Relaxed structures: In2Al2N3P

A uniaxial stress strained In2Al2N3P along [100]. Positive strain is tensile. Indices refer to the conventional cell of the ordered crystal (Pmm2). The atoms and the rest of the lattice relaxed, so that the only stress is the imposed one.

In2Al2N3P (Pmm2), -1.5% uniaxial strain along [100], relaxed in LDA (VASP):
{"group": "Pmm2", "cell": {"a": 3.339, "b": 3.504, "c": 9.891}, "sites": [["Al", "1d", 0.5, 0.5, 0.2627], ["Al", "1d", 0.5, 0.5, 0.7125], ["In", "1a", 0, 0, 0.0422], ["In", "1a", 0, 0, 0.4862], ["N", "1b", 0, 0.5, 0.1685], ["N", "1b", 0, 0.5, 0.6153], ["N", "1c", 0.5, 0, 0.3518], ["P", "1c", 0.5, 0, 0.8608]]}

In2Al2N3P (Pmm2), +1.5% uniaxial strain along [100], relaxed in LDA (VASP):
{"group": "Pmm2", "cell": {"a": 3.44, "b": 3.51, "c": 9.677}, "sites": [["Al", "1d", 0.5, 0.5, 0.2622], ["Al", "1d", 0.5, 0.5, 0.7112], ["In", "1a", 0, 0, 0.0415], ["In", "1a", 0, 0, 0.4838], ["N", "1b", 0, 0.5, 0.1716], ["N", "1b", 0, 0.5, 0.6156], ["N", "1c", 0.5, 0, 0.3521], ["P", "1c", 0.5, 0, 0.8621]]}

In2Al2N3P (Pmm2), +3% uniaxial strain along [100], relaxed in LDA (VASP):
{"group": "Pmm2", "cell": {"a": 3.491, "b": 3.515, "c": 9.557}, "sites": [["Al", "1d", 0.5, 0.5, 0.262], ["Al", "1d", 0.5, 0.5, 0.7105], ["In", "1a", 0, 0, 0.0413], ["In", "1a", 0, 0, 0.4826], ["N", "1b", 0, 0.5, 0.1732], ["N", "1b", 0, 0.5, 0.6156], ["N", "1c", 0.5, 0, 0.3521], ["P", "1c", 0.5, 0, 0.8628]]}

In2Al2N3P (Pmm2), +3% uniaxial strain along [100], other dimensions held, relaxed in LDA (VASP):
{"group": "Pmm2", "cell": {"a": 3.491, "b": 3.506, "c": 9.785}, "sites": [["Al", "1d", 0.5, 0.5, 0.2618], ["Al", "1d", 0.5, 0.5, 0.7111], ["In", "1a", 0, 0, 0.0402], ["In", "1a", 0, 0, 0.4831], ["N", "1b", 0, 0.5, 0.1718], ["N", "1b", 0, 0.5, 0.616], ["N", "1c", 0.5, 0, 0.3532], ["P", "1c", 0.5, 0, 0.8629]]}
